Relaxed structures: In4GaPSb4

Biaxial strain was applied to In4GaPSb4 in the (010) plane. Positive strain is tensile. Indices refer to the conventional cell of the ordered crystal (Cm). The atoms and the rest of the lattice relaxed, so that the only stress is the imposed one.

In4GaPSb4 (Cm), -2% biaxial strain in the (010) plane, relaxed in PBE (Quantum ESPRESSO):
{"group": "Cm", "cell": {"a": 14.736, "b": 4.605, "c": 10.875, "beta": 119.77}, "sites": [["Ga", "2a", 0.095, 0.5, 0.3936], ["In", "2a", 0.213, 0, 0.7928], ["In", "2a", 0.2977, 0.5, 0.2038], ["In", "2a", 0.4001, 0, 0.618], ["In", "2a", 0.4891, 0.5, 0.9839], ["P", "2a", 0.4056, 0, 0.8575], ["Sb", "2a", 0.0051, 0, 0.255], ["Sb", "2a", 0.1014, 0.5, 0.642], ["Sb", "2a", 0.1987, 0, 0.0427], ["Sb", "2a", 0.2944, 0.5, 0.4606]]}

In4GaPSb4 (Cm), -2% biaxial strain in the (010) plane, relaxed in r2SCAN (VASP):
{"group": "Cm", "cell": {"a": 14.581, "b": 4.553, "c": 10.76, "beta": 119.75}, "sites": [["Ga", "2a", 0.0956, 0.5, 0.3936], ["In", "2a", 0.2125, 0, 0.7926], ["In", "2a", 0.2978, 0.5, 0.2038], ["In", "2a", 0.4003, 0, 0.6181], ["In", "2a", 0.4891, 0.5, 0.9845], ["P", "2a", 0.4054, 0, 0.8576], ["Sb", "2a", 0.0053, 0, 0.2555], ["Sb", "2a", 0.1011, 0.5, 0.6412], ["Sb", "2a", 0.1984, 0, 0.0425], ["Sb", "2a", 0.2945, 0.5, 0.4607]]}

In4GaPSb4 (Cm), -1% biaxial strain in the (010) plane, relaxed in PBE (Quantum ESPRESSO):
{"group": "Cm", "cell": {"a": 14.886, "b": 4.57, "c": 10.986, "beta": 119.77}, "sites": [["Ga", "2a", 0.0957, 0.5, 0.395], ["In", "2a", 0.2136, 0, 0.7939], ["In", "2a", 0.2984, 0.5, 0.2047], ["In", "2a", 0.4006, 0, 0.6187], ["In", "2a", 0.4899, 0.5, 0.9848], ["P", "2a", 0.4047, 0, 0.8561], ["Sb", "2a", 0.0044, 0, 0.2542], ["Sb", "2a", 0.1008, 0.5, 0.6414], ["Sb", "2a", 0.1981, 0, 0.0417], ["Sb", "2a", 0.2937, 0.5, 0.4595]]}

In4GaPSb4 (Cm), -1% biaxial strain in the (010) plane, relaxed in r2SCAN (VASP):
{"group": "Cm", "cell": {"a": 14.73, "b": 4.52, "c": 10.87, "beta": 119.75}, "sites": [["Ga", "2a", 0.0961, 0.5, 0.3945], ["In", "2a", 0.213, 0, 0.7937], ["In", "2a", 0.2985, 0.5, 0.2049], ["In", "2a", 0.4008, 0, 0.6186], ["In", "2a", 0.4899, 0.5, 0.9854], ["P", "2a", 0.4046, 0, 0.8563], ["Sb", "2a", 0.0046, 0, 0.2546], ["Sb", "2a", 0.1006, 0.5, 0.6404], ["Sb", "2a", 0.198, 0, 0.0419], ["Sb", "2a", 0.2938, 0.5, 0.4596]]}

In4GaPSb4 (Cm), +1% biaxial strain in the (010) plane, relaxed in PBE (Quantum ESPRESSO):
{"group": "Cm", "cell": {"a": 15.187, "b": 4.512, "c": 11.208, "beta": 119.77}, "sites": [["Ga", "2a", 0.0968, 0.5, 0.3969], ["In", "2a", 0.2144, 0, 0.7958], ["In", "2a", 0.2997, 0.5, 0.2062], ["In", "2a", 0.4012, 0, 0.6194], ["In", "2a", 0.4911, 0.5, 0.9863], ["P", "2a", 0.4033, 0, 0.8538], ["Sb", "2a", 0.0035, 0, 0.2531], ["Sb", "2a", 0.0999, 0.5, 0.6404], ["Sb", "2a", 0.1974, 0, 0.0406], ["Sb", "2a", 0.2926, 0.5, 0.4574]]}

In4GaPSb4 (Cm), +1% biaxial strain in the (010) plane, relaxed in r2SCAN (VASP):
{"group": "Cm", "cell": {"a": 15.027, "b": 4.462, "c": 11.09, "beta": 119.75}, "sites": [["Ga", "2a", 0.4032, 0, 0.6025], ["In", "2a", 0.0087, 0, 0.0134], ["In", "2a", 0.0988, 0.5, 0.381], ["In", "2a", 0.2001, 0, 0.7938], ["In", "2a", 0.2857, 0.5, 0.2042], ["P", "2a", 0.0967, 0.5, 0.1463], ["Sb", "2a", 0.2078, 0, 0.5429], ["Sb", "2a", 0.3026, 0.5, 0.9595], ["Sb", "2a", 0.4002, 0, 0.3599], ["Sb", "2a", 0.4962, 0.5, 0.7465]]}

In4GaPSb4 (Cm), +2% biaxial strain in the (010) plane, relaxed in PBE (Quantum ESPRESSO):
{"group": "Cm", "cell": {"a": 15.337, "b": 4.488, "c": 11.319, "beta": 119.77}, "sites": [["Ga", "2a", 0.4026, 0, 0.6022], ["In", "2a", 0.0084, 0, 0.0132], ["In", "2a", 0.0986, 0.5, 0.3803], ["In", "2a", 0.1998, 0, 0.7933], ["In", "2a", 0.2853, 0.5, 0.2034], ["P", "2a", 0.0973, 0.5, 0.1471], ["Sb", "2a", 0.2078, 0, 0.5435], ["Sb", "2a", 0.3029, 0.5, 0.9598], ["Sb", "2a", 0.4004, 0, 0.36], ["Sb", "2a", 0.4968, 0.5, 0.7473]]}

In4GaPSb4 (Cm), +2% biaxial strain in the (010) plane, relaxed in r2SCAN (VASP):
{"group": "Cm", "cell": {"a": 15.176, "b": 4.437, "c": 11.2, "beta": 119.75}, "sites": [["Ga", "2a", 0.0975, 0.5, 0.3982], ["In", "2a", 0.2145, 0, 0.7965], ["In", "2a", 0.3004, 0.5, 0.2068], ["In", "2a", 0.4014, 0, 0.6195], ["In", "2a", 0.4917, 0.5, 0.9873], ["P", "2a", 0.4027, 0, 0.8529], ["Sb", "2a", 0.0035, 0, 0.2531], ["Sb", "2a", 0.0994, 0.5, 0.6394], ["Sb", "2a", 0.197, 0, 0.04], ["Sb", "2a", 0.2919, 0.5, 0.4563]]}

In4GaPSb4 (Cm), +2% biaxial strain in the (010) plane, other dimensions held, relaxed in PBE (Quantum ESPRESSO):
{"group": "Cm", "cell": {"a": 15.337, "b": 4.539, "c": 11.319, "beta": 119.77}, "sites": [["Ga", "2a", 0.4028, 0, 0.6024], ["In", "2a", 0.0088, 0, 0.0136], ["In", "2a", 0.0991, 0.5, 0.3808], ["In", "2a", 0.2001, 0, 0.794], ["In", "2a", 0.2856, 0.5, 0.2039], ["P", "2a", 0.0972, 0.5, 0.1468], ["Sb", "2a", 0.2074, 0, 0.543], ["Sb", "2a", 0.3026, 0.5, 0.9592], ["Sb", "2a", 0.4, 0, 0.3594], ["Sb", "2a", 0.4965, 0.5, 0.7468]]}

In4GaPSb4 (Cm), +2% biaxial strain in the (010) plane, other dimensions held, relaxed in r2SCAN (VASP):
{"group": "Cm", "cell": {"a": 15.176, "b": 4.49, "c": 11.2, "beta": 119.75}, "sites": [["Ga", "2a", 0.0975, 0.5, 0.398], ["In", "2a", 0.2141, 0, 0.796], ["In", "2a", 0.3, 0.5, 0.206], ["In", "2a", 0.401, 0, 0.6189], ["In", "2a", 0.4913, 0.5, 0.9867], ["P", "2a", 0.4028, 0, 0.8532], ["Sb", "2a", 0.0038, 0, 0.2536], ["Sb", "2a", 0.0998, 0.5, 0.6401], ["Sb", "2a", 0.1973, 0, 0.0406], ["Sb", "2a", 0.2924, 0.5, 0.4568]]}
